Relaxed structures: LiH

In strained LiH, one Li atom in 27 was replaced by Mg or Zn. All runs used one cell of 54 atoms, in which the atoms and the lattice normal to the strained plane relaxed.

LiH (I4/mmm), under -1% of biaxial strain in the (001) plane, relaxed in PBEsol (GPAW):
{"group": "I4/mmm", "cell": {"a": 2.787, "c": 4.026}, "sites": [["H", "2b", 0, 0, 0.5], ["Li", "2a", 0, 0, 0]]}

Mg substituting for Li in LiH (I4/mmm), under -1% of biaxial strain in the (001) plane, 1 in 27, relaxed in PBEsol (GPAW):
{"group": "I4/mmm", "cell": {"a": 8.36, "c": 12.384}, "sites": [["H", "2b", 0, 0, 0.5], ["H", "4e", 0, 0, 0.1617], ["H", "8h", 0.1647, 0.1647, 0], ["H", "8j", 0, 0.3324, 0.5], ["H", "16m", 0.1662, 0.1662, 0.3335], ["H", "16n", 0, 0.3317, 0.1656], ["Li", "4e", 0, 0, 0.3363], ["Li", "8h", 0.1652, 0.1652, 0.5], ["Li", "8i", 0, 0.3397, 0], ["Li", "16m", 0.1693, 0.1693, 0.1703], ["Li", "16n", 0, 0.3332, 0.3336], ["Mg", "2a", 0, 0, 0]]}

Zn substituting for Li in LiH (I4/mmm), under -1% of biaxial strain in the (001) plane, 1 in 27, relaxed in PBEsol (GPAW):
{"group": "I4/mmm", "cell": {"a": 8.36, "c": 12.209}, "sites": [["H", "2b", 0, 0, 0.5], ["H", "4e", 0, 0, 0.1562], ["H", "8h", 0.1562, 0.1562, 0], ["H", "8j", 0, 0.3326, 0.5], ["H", "16m", 0.1664, 0.1664, 0.3341], ["H", "16n", 0, 0.3312, 0.1655], ["Li", "4e", 0, 0, 0.3363], ["Li", "8h", 0.1647, 0.1647, 0.5], ["Li", "8i", 0, 0.3358, 0], ["Li", "16m", 0.1676, 0.1676, 0.1685], ["Li", "16n", 0, 0.333, 0.3337], ["Zn", "2a", 0, 0, 0]]}
